Relaxed structures: CaSc2NbO6

Hydrostatic pressure was applied to CaSc2NbO6. The atoms and the lattice relaxed at each pressure.

CaSc2NbO6 (R32), at 3 GPa, relaxed in PBE (VASP):
{"group": "R32", "cell": {"a": 5.616, "c": 13.606}, "sites": [["Ca", "3b", 0, 0, 0.5], ["Nb", "3a", 0, 0, 0], ["O", "9d", 0, 0.3433, 0], ["O", "9e", 0, 0.6062, 0.5], ["Sc", "6c", 0, 0, 0.2418]]}

CaSc2NbO6 (R32), at 6 GPa, relaxed in PBE (VASP):
{"group": "R32", "cell": {"a": 5.59, "c": 13.415}, "sites": [["Ca", "3b", 0, 0, 0.5], ["Nb", "3a", 0, 0, 0], ["O", "9d", 0, 0.3448, 0], ["O", "9e", 0, 0.6063, 0.5], ["Sc", "6c", 0, 0, 0.2427]]}

CaSc2NbO6 (R32), at 9 GPa, relaxed in PBE (VASP):
{"group": "R32", "cell": {"a": 5.568, "c": 13.248}, "sites": [["Ca", "3b", 0, 0, 0.5], ["Nb", "3a", 0, 0, 0], ["O", "9d", 0, 0.3461, 0], ["O", "9e", 0, 0.6065, 0.5], ["Sc", "6c", 0, 0, 0.2435]]}
